Crystal record: Hf3TaPt4Si4 (Pm)

This crystal was built from HfPtSi (Pnma) by replacing 25% of the Hf by Ta in an ordered pattern.

Structure relaxed by r2SCAN in our DFT code. Relaxed separately: the hybrid HSE06 (our DFT code) and the machine-learned potential PET-OMAD-S.

Computing times, on virtual CPUs of a shared AMD EPYC server
Method | k-points | One run
r2SCAN (our DFT code) | 5×9×5 | 3.5 min on 1 CPU
r2SCAN (VASP) | 5×9×5 | not given
r2SCAN+SOC (our DFT code) | 5×9×5 | 3.3 min on 4 CPUs
HSE06 (our DFT code) | 5×9×5 | 3.5 min on 8 CPUs
PET-OMAD-S | n/a | under 1 s on 1 CPU
One run is the wall time to compute the 12-atom cell from scratch, at fixed geometry with those k-points, plus any analysis of its bands, orbitals and charges, which differs between methods.

HSE06 tends to make a metal's bands too wide and its moments too large, so a GGA is often nearer to measurement. The density of states is a broadened average over interpolated bands, and can be 20% or more from the value at the Fermi level itself.

The crystal is monoclinic (Pm). Its primitive cell in extended XYZ format, in Å:
12
Lattice="6.5196 0 -0.0122 0 3.8673 0 -0.0141 0 7.4916" pbc="T T T"
Si 4.95 0.967 2.863
Si 1.587 2.9 4.688
Si 4.742 2.9 6.515
Si 1.712 0.967 0.911
Ta 3.43 0.967 5.039
Hf 3.091 2.9 2.451
Hf 6.333 2.9 1.292
Hf 0.153 0.967 6.151
Pt 4.225 0.967 0.505
Pt 2.267 2.9 7.007
Pt 5.588 2.9 4.206
Pt 0.955 0.967 3.248

Property | r2SCAN | HSE06 | PET-OMAD-S
Formation energy (eV/atom) | −1.055 | −1.149 | −1.070
Volume per atom (Å³) | 15.74 | 15.71 | 15.53
Bulk modulus (GPa) | n/a | n/a | 197
Density of states within 0.4 eV of E_F (states/eV per atom) | 0.36 | 0.30 | n/a

It has no band gap in r2SCAN, and the states at the Fermi level are mainly Hf d, Ta d and Pt d. It has none in HSE06 either.

At 0 K, PET-OMAD-S finds no imaginary vibration in a supercell of 48 atoms. Its r2SCAN energy of mixing from HfPtSi and TaPtSi in the Pnma structure is +5 meV/atom.